Ni2Cu3Al2In3 (Cm)

This crystal was modelled from Ni2Cu3Al5 (Cm; itself made from AlCu by substitution) by replacing 60% of the Al by In in an ordered pattern.

r2SCAN: meta-GGA DFT (our DFT code), gave the structure
HSE06: hybrid DFT (our DFT code), at the r2SCAN geometry
MACE-MPA-0: machine-learned potential, relaxed for itself
HISS: hybrid DFT (our DFT code), at the r2SCAN geometry

Computing times, on virtual CPUs of a shared AMD EPYC server
Method | k-points | One run
r2SCAN (our DFT code) | 9×9×9 | 4.6 min on 2 CPUs
r2SCAN (GPAW) | 9×9×9 | not given
mBEEF (VASP) | 9×9×9 | not given
r2SCAN (our DFT code, second run) | 9×9×9 | 1.8 min on 2 CPUs
HISS (our DFT code) | 9×9×9 | 1.8 min on 16 CPUs
HSE06 (our DFT code) | 9×9×9 | 2 min on 16 CPUs
MACE-MPA-0 | n/a | under 1 s on 1 CPU
One run is the wall time to compute the 10-atom cell from scratch, at fixed geometry with those k-points, plus any analysis of its bands, orbitals and charges, which differs between methods.

The properties listed below are for a state with no moment on Ni. HSE06 tends to make a metal's bands too wide and its moments too large, so a GGA is often nearer to measurement. HISS tends to make a metal's bands too wide and its moments too large, so a GGA is often nearer to measurement. HISS is a doubly range-separated hybrid on PBE, with exact exchange only at middle range. The density of states is a broadened average over interpolated bands, and can be 20% or more from the value at the Fermi level itself.

Property | Method and value
Formation energy (eV/atom) | r2SCAN gives −0.187, MACE-MPA-0 gives −0.156
Volume per atom (Å³) | r2SCAN gives 15.28, MACE-MPA-0 gives 15.71
Bulk modulus (GPa) | MACE-MPA-0 gives 96
Density of states within 0.4 eV of E_F (states/eV per atom) | r2SCAN gives 0.31, HSE06 gives 0.24, HISS gives 0.23

It has no band gap in r2SCAN. It has none in HISS or HSE06 either.

At 0 K, MACE-MPA-0 finds no imaginary vibration in a supercell of 80 atoms. Its r2SCAN energy of mixing from Ni2Cu3Al5 and Ni2Cu3In5 in the Cm structure is +29 meV/atom.

The crystal is monoclinic (Cm). Its primitive cell in extended XYZ format, in Å:
10
Lattice="0 -4.2087 0 -6.1614 2.1044 -0.0747 -2.1852 2.1044 -5.9195" pbc="T T T"
Al -4.166 0 -2.983
Al -3.726 -2.104 -0.943
In -4.581 2.104 -5.098
In -1.693 0 -4.479
In -0.586 -2.104 -1.445
Ni -6.041 -2.104 -0.124
Ni -2.775 -2.104 -3.174
Cu -2.128 0 -1.718
Cu -6.26 0 -4.337
Cu -5.604 2.104 -2.674